Relaxed structures: Sn3GeSe4

In Sn3GeSe4, one Se atom in 16 (site 2 of 3) was replaced by P or As. All runs used one cell of 32 atoms, in which the atoms and the lattice relaxed.

Sn3GeSe4 (Pmn21), relaxed in r2SCAN:
{"group": "Pmn2_1", "cell": {"a": 11.949, "b": 6.158, "c": 6.052}, "sites": [["Ge", "2a", 0, 0.1998, 0.5206], ["Se", "2a", 0, 0.2107, 0.9465], ["Se", "2a", 0, 0.7902, 0.4725], ["Se", "4b", 0.2451, 0.222, 0.4727], ["Sn", "2a", 0, 0.765, 0.0064], ["Sn", "4b", 0.2489, 0.2289, 0.0051]]}

Sn3GeSe4 (Pmn21), relaxed in PBEsol:
{"group": "Pmn2_1", "cell": {"a": 11.756, "b": 5.874, "c": 5.885}, "sites": [["Ge", "2a", 0, 0.7765, 0.4852], ["Se", "2a", 0, 0.2302, 0.516], ["Se", "2a", 0, 0.7543, 0.0406], ["Se", "4b", 0.2438, 0.751, 0.5169], ["Sn", "2a", 0, 0.2491, 0.0053], ["Sn", "4b", 0.2497, 0.2495, 0.5088]]}

P substituting for Se (site 2 of 3) in Sn3GeSe4 (Pmn21), 1 in 16, relaxed in r2SCAN:
32
Lattice="0 5.931 5.9543 0 -5.9438 5.967 11.8674 0 0" pbc="T T T"
Ge 0 -1.287 2.859
Sn 5.934 -1.437 2.994
Sn 2.953 1.472 3.033
Sn 8.915 1.472 3.033
Se 2.907 -1.447 3.084
Se 8.961 -1.447 3.084
Se 0 1.336 3.079
Se 5.934 1.382 3.284
Ge 5.934 -4.672 5.872
Ge 5.934 1.22 5.881
Sn 0 -4.38 5.979
Sn 2.787 -1.486 6.014
Sn 9.081 -1.486 6.014
Sn 0 1.293 5.976
Sn 2.907 4.45 6
Sn 8.96 4.45 6
Se 3.016 -4.485 6.073
Se 8.852 -4.485 6.073
Se 5.934 -1.309 6.094
Se 3.02 1.441 6.067
Se 8.847 1.441 6.067
Se 5.934 4.651 6.1
P 0 -1.422 6.241
Se 0 4.539 6.256
Ge 0 -1.31 8.683
Sn 5.934 -1.443 8.902
Se 2.918 -1.456 9.045
Se 8.95 -1.456 9.045
Se 0 1.353 9.041
Sn 2.94 1.462 8.988
Sn 8.927 1.462 8.988
Se 5.934 1.38 9.241

P substituting for Se (site 2 of 3) in Sn3GeSe4 (Pmn21), 1 in 16, relaxed in PBEsol:
32
Lattice="0 5.8389 5.8625 0 -5.8267 5.8504 11.7393 0 0" pbc="T T T"
Ge 0 -1.388 2.861
Sn 5.87 -1.461 2.977
Se 2.865 -1.446 3.004
Se 8.874 -1.446 3.004
Se 0 1.408 3.021
Sn 2.913 1.465 3.003
Sn 8.826 1.465 3.003
Se 5.87 1.45 3.173
Ge 5.87 -4.506 5.788
Ge 5.87 1.275 5.799
Se 3.005 -4.369 5.94
Se 8.734 -4.369 5.94
Sn 0 -4.257 5.897
Sn 2.789 -1.451 5.924
Sn 8.95 -1.451 5.924
Sn 0 1.335 5.904
Se 3.008 1.457 5.947
Se 8.732 1.457 5.947
Sn 2.892 4.38 5.925
Sn 8.848 4.38 5.925
Se 5.87 -1.33 5.955
Se 5.87 4.525 5.968
P 0 -1.438 6.079
Se 0 4.397 6.139
Ge 0 -1.386 8.53
Sn 5.87 -1.456 8.798
Se 2.871 -1.441 8.859
Se 8.868 -1.441 8.859
Se 0 1.442 8.879
Sn 2.909 1.467 8.858
Sn 8.83 1.467 8.858
Se 5.87 1.461 9.029

As substituting for Se (site 2 of 3) in Sn3GeSe4 (Pmn21), 1 in 16, relaxed in r2SCAN:
32
Lattice="0 5.9407 5.9564 0 -5.9688 5.9844 11.893 0 0" pbc="T T T"
Ge 0 -1.278 2.891
Sn 5.946 -1.438 2.996
Sn 2.96 1.46 3.008
Sn 8.933 1.46 3.008
Se 2.917 -1.446 3.109
Se 8.976 -1.446 3.109
Se 0 1.331 3.091
Se 5.946 1.373 3.291
Ge 5.946 -4.7 5.887
Ge 5.946 1.227 5.886
Sn 0 -4.426 5.984
Sn 2.853 -1.49 5.992
Sn 9.04 -1.49 5.992
Sn 0 1.354 5.969
Sn 2.917 4.465 5.98
Sn 8.976 4.465 5.98
Se 3.03 -4.518 6.111
Se 8.863 -4.518 6.111
Se 5.946 -1.309 6.108
Se 3.032 1.431 6.097
Se 8.861 1.431 6.097
Se 5.946 4.657 6.103
As 0 -1.459 6.207
Se 0 4.523 6.267
Ge 0 -1.307 8.761
Sn 5.946 -1.451 8.932
Sn 2.949 1.44 8.973
Sn 8.944 1.44 8.973
Se 2.925 -1.463 9.083
Se 8.968 -1.463 9.083
Se 0 1.329 9.066
Se 5.946 1.362 9.259

As substituting for Se (site 2 of 3) in Sn3GeSe4 (Pmn21), 1 in 16, relaxed in PBEsol:
32
Lattice="0 5.8446 5.8565 0 -5.8494 5.8613 11.7627 0 0" pbc="T T T"
Ge 0 -1.345 2.898
Se 2.876 -1.451 3.007
Sn 5.881 -1.463 2.978
Se 8.887 -1.451 3.007
Se 0 1.378 3.022
Sn 2.923 1.463 3.003
Sn 8.84 1.463 3.003
Se 5.881 1.447 3.166
Ge 5.881 -4.537 5.796
Ge 5.881 1.279 5.797
Se 3.02 -4.396 5.947
Se 8.743 -4.396 5.947
Sn 0 -4.324 5.9
Sn 2.852 -1.469 5.928
Sn 8.911 -1.469 5.928
Sn 0 1.394 5.901
Se 3.02 1.451 5.945
Se 8.743 1.451 5.945
Sn 2.901 4.379 5.922
Sn 8.862 4.379 5.922
As 0 -1.458 6.021
Se 5.881 -1.333 5.955
Se 5.881 4.525 5.959
Se 0 4.388 6.124
Ge 0 -1.351 8.594
Sn 5.881 -1.466 8.813
Se 2.881 -1.454 8.867
Se 8.881 -1.454 8.867
Se 0 1.383 8.883
Sn 2.92 1.456 8.861
Sn 8.843 1.456 8.861
Se 5.881 1.445 9.026
